Li2TeO3 (Cc)

The starting structure is that of Ag2TeS3 (Cc), with Ag replaced by Li and S replaced by O.

How was it computed?
Structure relaxed by LDA in the program VASP. Also run on that structure: the hybrid HSE06@PBE (GPAW). Relaxed separately: the machine-learned potential MACE-MPA-0.

Computing times, on virtual CPUs of a shared server
Method | k-points | One run
LDA (VASP) | 6×6×5 | not given
r2SCAN (VASP) | 6×6×5 | not given
HSE06@PBE (GPAW) | 4×4×3 | 3.8 min on 4 CPUs
MACE-MPA-0 | n/a | under 1 s on 1 CPU
One run is the wall time to compute the 12-atom cell from scratch, at fixed geometry with those k-points, plus any analysis of its bands, orbitals and charges, which differs between methods.

Spin-orbit coupling is left out of the properties listed below, though the crystal holds Te.

What does the calculation predict?
Property | Method and value
Band gap (eV) | LDA gives 2.62, HSE06@PBE gives 3.83
Formation energy (eV/atom) | LDA gives −1.857, MACE-MPA-0 gives −1.731
Volume per atom (Å³) | LDA gives 11.73, MACE-MPA-0 gives 12.97
Mean static permittivity | LDA gives 10.1
Bulk modulus (GPa) | LDA gives 60, MACE-MPA-0 gives 49
Harmonic-mean electron mass (m_e) | LDA gives 0.907

In LDA the gap is indirect; the valence edge is mainly O p; the conduction edge is mainly Te p and O p.

What is known of its stability?
At 0 K, LDA finds no imaginary vibration at the zone centre.

Where are the atoms?
data_Li2TeO3
_symmetry_space_group_name_H-M 'Cc'
_symmetry_Int_Tables_number 9
_cell_length_a 5.414
_cell_length_b 9.251
_cell_length_c 6.119
_cell_angle_alpha 90
_cell_angle_beta 113.29
_cell_angle_gamma 90
loop_
_atom_site_label
_atom_site_fract_x
_atom_site_fract_y
_atom_site_fract_z
Li1 0.3577 0.5398 0.4043
Li2 0.3869 0.2196 0.4305
O1 0.2301 0.6067 0.059
O2 0.2368 0.0316 0.4772
O3 0.2923 0.2739 0.101
Te1 0.3565 0.141 0.887